Relaxed structures: LaNiAs2

Films of LaNiAs2 with (100) faces were cut to different thicknesses. Each has the bulk's composition, and bare surfaces. Indices refer to the conventional cell of the ordered crystal (P4/nmm). The in-plane lattice was held at the bulk's, and all atoms relaxed.

The (100) surface of LaNiAs2 (P4/nmm), 4.0 Å film, relaxed in r2SCAN:
8
Lattice="4.0147 0 0 0 10.1537 0 0 0 14.9819" pbc="T T F"
As 0 5.467 5.873
As 2.007 0.263 6.757
Ni 2.007 4.808 6.757
La 2.007 7.5 7.36
La 0 2.653 7.622
Ni 0 5.346 8.225
As 0 9.891 8.225
As 2.007 4.687 9.109

The (100) surface of LaNiAs2 (P4/nmm), 4.0 Å film, relaxed in PBEsol:
8
Lattice="3.9595 0 0 0 10.0679 0 0 0 14.9819" pbc="T T F"
As 0 5.433 5.871
As 1.98 0.256 6.744
Ni 1.98 4.743 6.754
La 1.98 7.423 7.4
La 0 2.645 7.582
Ni 0 5.325 8.227
As 0 9.812 8.238
As 1.98 4.635 9.111

The (100) surface of LaNiAs2 (P4/nmm), 5.9 Å film, relaxed in r2SCAN:
12
Lattice="4.0147 0 0 0 10.1537 0 0 0 16.9638" pbc="T T F"
La 0 2.473 6.409
As 0 6.074 6.394
As 2.007 0.223 6.563
Ni 2.007 5.164 6.879
As 0 0.182 8.482
As 2.007 3.527 8.482
Ni 0 4.955 8.482
La 2.007 7.819 8.482
Ni 2.007 5.164 10.085
As 2.007 0.223 10.401
La 0 2.473 10.555
As 0 6.074 10.569

The (100) surface of LaNiAs2 (P4/nmm), 5.9 Å film, relaxed in PBEsol:
12
Lattice="3.9595 0 0 0 10.0679 0 0 0 16.9638" pbc="T T F"
La 0 2.49 6.41
As 0 6.042 6.397
As 1.98 0.235 6.603
Ni 1.98 5.093 6.897
As 0 0.19 8.482
As 1.98 3.438 8.482
Ni 0 4.911 8.482
La 1.98 7.716 8.482
Ni 1.98 5.093 10.067
As 1.98 0.235 10.361
La 0 2.49 10.554
As 0 6.042 10.567

The (100) surface of LaNiAs2 (P4/nmm), 7.9 Å film, relaxed in r2SCAN:
16
Lattice="4.0147 0 0 0 10.1537 0 0 0 18.9457" pbc="T T F"
As 0 5.915 6.252
As 2.007 0.156 6.606
La 0 2.7 6.567
Ni 2.007 5.031 6.849
As 0 0.155 8.19
La 2.007 7.667 8.151
Ni 0 4.951 8.455
As 2.007 3.639 8.682
As 0 6.514 10.264
Ni 2.007 5.203 10.49
La 0 2.486 10.795
As 2.007 9.998 10.755
Ni 0 5.122 12.096
As 0 9.997 12.339
La 2.007 7.454 12.379
As 2.007 4.238 12.694

The (100) surface of LaNiAs2 (P4/nmm), 7.9 Å film, relaxed in PBEsol:
16
Lattice="3.9595 0 0 0 10.0679 0 0 0 18.9457" pbc="T T F"
As 0 5.895 6.311
La 0 2.666 6.602
As 1.98 0.192 6.702
Ni 1.98 4.952 6.897
La 1.98 7.608 8.16
As 0 0.163 8.313
Ni 0 4.911 8.505
As 1.98 3.54 8.705
As 0 6.528 10.241
Ni 1.98 5.157 10.44
As 1.98 9.905 10.633
La 0 2.459 10.786
Ni 0 5.116 12.049
As 0 9.875 12.244
La 1.98 7.402 12.343
As 1.98 4.173 12.635

The (100) surface of LaNiAs2 (P4/nmm), 9.9 Å film, relaxed in r2SCAN:
20
Lattice="4.0147 0 0 0 10.1537 0 0 0 20.9277" pbc="T T F"
As 0 5.978 6.325
As 2.007 0.197 6.457
La 0 2.636 6.476
Ni 2.007 5.102 6.783
As 0 0.095 8.173
La 2.007 7.763 8.308
Ni 0 5.043 8.521
As 2.007 3.728 8.568
La 0 2.247 10.464
Ni 2.007 5.127 10.464
As 0 6.435 10.464
As 2.007 10.068 10.464
As 2.007 3.728 12.36
Ni 0 5.043 12.407
La 2.007 7.763 12.62
As 0 0.095 12.755
Ni 2.007 5.102 14.145
As 2.007 0.197 14.47
La 0 2.636 14.451
As 0 5.978 14.602

The (100) surface of LaNiAs2 (P4/nmm), 9.9 Å film, relaxed in PBEsol:
20
Lattice="3.9595 0 0 0 10.0679 0 0 0 20.9277" pbc="T T F"
As 0 5.976 6.362
La 0 2.6 6.532
As 1.98 0.206 6.567
Ni 1.98 5.037 6.824
As 0 0.081 8.299
La 1.98 7.668 8.332
Ni 0 5.01 8.541
As 1.98 3.652 8.598
La 0 2.297 10.464
Ni 1.98 5.086 10.464
As 0 6.418 10.464
As 1.98 9.985 10.464
As 1.98 3.652 12.33
Ni 0 5.01 12.387
As 0 0.081 12.628
La 1.98 7.668 12.596
Ni 1.98 5.037 14.103
As 1.98 0.206 14.36
La 0 2.6 14.396
As 0 5.976 14.566
